Relaxed structures: LiGaO2

In LiGaO2, one Li atom in 8 was replaced by Mn or Zn. All runs used one cell of 32 atoms, in which the atoms and the lattice relaxed.

LiGaO2 (Pna21), relaxed in r2SCAN (VASP):
{"group": "Pna2_1", "cell": {"a": 5.41, "b": 6.355, "c": 5.01}, "sites": [["Ga", "4a", 0.0831, 0.1261, 0.0042], ["Li", "4a", 0.0818, 0.6235, 0.9998], ["O", "4a", 0.0709, 0.1141, 0.3753], ["O", "4a", 0.0907, 0.6368, 0.3939]]}

Mn substituting for Li in LiGaO2 (Pna21), 1 in 8, spin-polarized, relaxed in r2SCAN (VASP):
32
Lattice="-5.4664 0.0035 -5.0784 5.4634 -0.0066 -5.0752 0.0045 -6.4248 -5.0788" pbc="T T T"
O 0.403 -5.689 -13.343
Li -0.449 -4.016 -12.693
O 2.242 -5.561 -10.678
O -3.26 -5.485 -10.725
O -0.494 -4.103 -10.7
Ga 0.47 -5.599 -10.122
Ga 3.189 -4.055 -10.118
Ga -2.257 -3.986 -10.126
Li 0.418 -2.443 -10.146
O 0.387 -5.7 -8.255
O -2.342 -3.959 -8.26
O 3.125 -3.944 -8.252
O 0.513 -2.349 -8.166
O -2.23 -0.884 -8.114
Li 2.277 -5.614 -7.659
Li -3.196 -5.603 -7.574
Li -0.453 -4.019 -7.623
Ga -3.193 -2.425 -7.646
Ga 2.269 -2.443 -7.556
Ga -0.422 -0.819 -7.65
O -3.151 -2.529 -5.745
O 2.349 -2.472 -5.692
O -0.35 -0.732 -5.748
O 5.087 -0.734 -5.69
O -0.508 -4.065 -5.625
Ga 0.412 -5.581 -5.057
Li 0.481 -2.426 -5.065
Mn -2.31 -0.785 -5.091
Li 3.176 -0.795 -5.066
O 0.49 -2.333 -3.083
O -2.23 -0.887 -3.029
Ga -0.416 -0.812 -2.481

Mn substituting for Li in LiGaO2 (Pna21), 1 in 8, spin-polarized, relaxed in PBEsol (VASP):
32
Lattice="-5.4518 0.005 -5.0765 5.4554 -0.0059 -5.0803 0.0082 -6.4276 -5.079" pbc="T T T"
O 0.409 -5.691 -13.342
Li -0.441 -4.015 -12.692
O 2.239 -5.561 -10.683
O -3.24 -5.5 -10.719
O -0.485 -4.1 -10.702
Li 0.43 -2.433 -10.153
Ga 0.468 -5.599 -10.121
Ga 3.185 -4.056 -10.122
Ga -2.248 -3.99 -10.126
O 0.39 -5.699 -8.255
O -2.333 -3.955 -8.261
O 3.121 -3.944 -8.256
O 0.514 -2.349 -8.165
O -2.218 -0.878 -8.13
Li 2.281 -5.619 -7.661
Li -3.181 -5.599 -7.576
Li -0.449 -4.02 -7.613
Ga -3.174 -2.416 -7.648
Ga 2.272 -2.441 -7.563
Ga -0.416 -0.818 -7.649
O -3.125 -2.516 -5.745
O 2.347 -2.478 -5.699
O -0.36 -0.73 -5.745
O 5.083 -0.736 -5.7
O -0.503 -4.076 -5.62
Ga 0.416 -5.592 -5.051
Li 0.467 -2.43 -5.07
Mn -2.302 -0.783 -5.082
Li 3.177 -0.8 -5.073
O 0.494 -2.334 -3.082
O -2.222 -0.885 -3.037
Ga -0.408 -0.811 -2.485

Zn substituting for Li in LiGaO2 (Pna21), 1 in 8, relaxed in r2SCAN (VASP):
32
Lattice="-5.4574 0.0026 -5.0645 5.4584 -0.0017 -5.0655 0.0031 -6.3845 -5.0645" pbc="T T T"
O 0.403 -5.652 -13.301
Li -0.451 -3.981 -12.658
O -3.226 -5.504 -10.675
O 2.237 -5.515 -10.663
O -0.488 -4.064 -10.671
Ga 0.469 -5.561 -10.095
Ga -2.253 -3.973 -10.099
Ga 3.194 -4.017 -10.097
Li 0.438 -2.408 -10.125
O 0.393 -5.66 -8.229
O -2.336 -3.928 -8.234
O 3.121 -3.919 -8.231
O 0.503 -2.332 -8.144
O -2.229 -0.867 -8.125
Li -3.192 -5.561 -7.565
Li 2.279 -5.583 -7.625
Li -0.451 -3.99 -7.598
Ga -3.186 -2.393 -7.621
Ga -0.438 -0.81 -7.62
Ga 2.261 -2.417 -7.548
O -3.118 -2.468 -5.718
O 2.335 -2.464 -5.685
O -0.386 -0.724 -5.719
O 5.07 -0.733 -5.686
O -0.497 -4.054 -5.607
Li 0.458 -2.413 -5.065
Zn -2.281 -0.788 -5.058
Li 3.177 -0.789 -5.059
Ga 0.429 -5.567 -5.037
O 0.49 -2.32 -3.077
O -2.232 -0.877 -3.051
Ga -0.427 -0.805 -2.484

Zn substituting for Li in LiGaO2 (Pna21), 1 in 8, relaxed in PBEsol (VASP):
32
Lattice="-5.4422 0.0012 -5.0694 5.4475 -0.0057 -5.0751 0.0068 -6.393 -5.0752" pbc="T T T"
O 0.402 -5.665 -13.324
Li -0.442 -3.996 -12.676
O -3.214 -5.517 -10.688
O 2.233 -5.522 -10.686
O -0.483 -4.072 -10.689
Ga 0.469 -5.569 -10.111
Ga -2.245 -3.982 -10.113
Ga 3.186 -4.024 -10.115
Li 0.432 -2.412 -10.14
O 3.115 -3.93 -8.25
O 0.395 -5.666 -8.247
O -2.328 -3.933 -8.248
O 0.504 -2.337 -8.155
O -2.217 -0.871 -8.144
Li -3.18 -5.572 -7.582
Li 2.281 -5.597 -7.643
Li -0.449 -3.999 -7.601
Ga -3.165 -2.395 -7.629
Ga 2.264 -2.427 -7.565
Ga -0.431 -0.815 -7.628
O -3.107 -2.467 -5.726
O 2.337 -2.473 -5.703
O -0.38 -0.729 -5.726
O 5.059 -0.736 -5.703
O -0.494 -4.06 -5.613
Li 0.466 -2.421 -5.062
Zn -2.271 -0.79 -5.059
Li 3.17 -0.796 -5.076
Ga 0.424 -5.577 -5.045
O 0.496 -2.325 -3.079
O -2.221 -0.878 -3.056
Ga -0.414 -0.807 -2.491
